Relaxed structures: Ti2VSn

In Ti2VSn, every V atom was replaced by Nb, Mo or Ta. Each began in the structure of Ti2VSn, and the atoms and the lattice relaxed within its symmetry.

Ti2VSn (P42/mmc), spin-polarized, relaxed in r2SCAN:
{"group": "P4_2/mmc", "cell": {"a": 5.149, "c": 5.212}, "sites": [["Sn", "2c", 0, 0.5, 0], ["Ti", "4j", 0, 0.2516, 0.5], ["V", "2f", 0.5, 0.5, 0.25]]}

Ti2VSn (P42/mmc), spin-polarized, relaxed in PBEsol:
{"group": "P4_2/mmc", "cell": {"a": 5.08, "c": 5.121}, "sites": [["Sn", "2c", 0, 0.5, 0], ["Ti", "4j", 0, 0.2537, 0.5], ["V", "2f", 0.5, 0.5, 0.25]]}

Ti2VSn (P42/mmc), spin-polarized, relaxed in r2SCAN+rVV10:
{"group": "P4_2/mmc", "cell": {"a": 5.132, "c": 5.194}, "sites": [["Sn", "2c", 0, 0.5, 0], ["Ti", "4j", 0, 0.2518, 0.5], ["V", "2f", 0.5, 0.5, 0.25]]}

Ti2NbSn (P42/mmc), spin-polarized, relaxed in PBEsol:
{"group": "P4_2/mmc", "cell": {"a": 5.225, "c": 5.174}, "sites": [["Nb", "2f", 0.5, 0.5, 0.25], ["Sn", "2c", 0, 0.5, 0], ["Ti", "4j", 0, 0.2479, 0.5]]}

Ti2NbSn (P42/mmc), spin-polarized, relaxed in r2SCAN+rVV10:
{"group": "P4_2/mmc", "cell": {"a": 5.289, "c": 5.187}, "sites": [["Nb", "2f", 0.5, 0.5, 0.25], ["Sn", "2c", 0, 0.5, 0], ["Ti", "4j", 0, 0.2488, 0.5]]}

Ti2MoSn (P42/mmc), relaxed in PBEsol:
{"group": "P4_2/mmc", "cell": {"a": 5.107, "c": 5.143}, "sites": [["Mo", "2f", 0.5, 0.5, 0.25], ["Sn", "2c", 0, 0.5, 0], ["Ti", "4j", 0, 0.2529, 0.5]]}

Ti2MoSn (P42/mmc), relaxed in r2SCAN+rVV10:
{"group": "P4_2/mmc", "cell": {"a": 5.137, "c": 5.166}, "sites": [["Mo", "2f", 0.5, 0.5, 0.25], ["Sn", "2c", 0, 0.5, 0], ["Ti", "4j", 0, 0.2524, 0.5]]}

Ti2TaSn (P42/mmc), relaxed in PBEsol:
{"group": "P4_2/mmc", "cell": {"a": 5.183, "c": 5.261}, "sites": [["Sn", "2c", 0, 0.5, 0], ["Ta", "2f", 0.5, 0.5, 0.25], ["Ti", "4j", 0, 0.2531, 0.5]]}

Ti2TaSn (P42/mmc), relaxed in r2SCAN+rVV10:
{"group": "P4_2/mmc", "cell": {"a": 5.213, "c": 5.281}, "sites": [["Sn", "2c", 0, 0.5, 0], ["Ta", "2f", 0.5, 0.5, 0.25], ["Ti", "4j", 0, 0.2527, 0.5]]}

Ti2NbSn (P42/mmc), held on the lattice of Ti2VSn, relaxed in r2SCAN:
{"group": "P4_2/mmc", "cell": {"a": 5.149, "c": 5.212}, "sites": [["Nb", "2f", 0.5, 0.5, 0.25], ["Sn", "2c", 0, 0.5, 0], ["Ti", "4j", 0, 0.2497, 0.5]]}

Ti2NbSn (P42/mmc), held on the lattice of Ti2VSn, relaxed in PBEsol:
{"group": "P4_2/mmc", "cell": {"a": 5.08, "c": 5.121}, "sites": [["Nb", "2f", 0.5, 0.5, 0.25], ["Sn", "2c", 0, 0.5, 0], ["Ti", "4j", 0, 0.2492, 0.5]]}

Ti2NbSn (P42/mmc), held on the lattice of Ti2VSn, relaxed in r2SCAN+rVV10:
{"group": "P4_2/mmc", "cell": {"a": 5.131, "c": 5.195}, "sites": [["Nb", "2f", 0.5, 0.5, 0.25], ["Sn", "2c", 0, 0.5, 0], ["Ti", "4j", 0, 0.2497, 0.5]]}
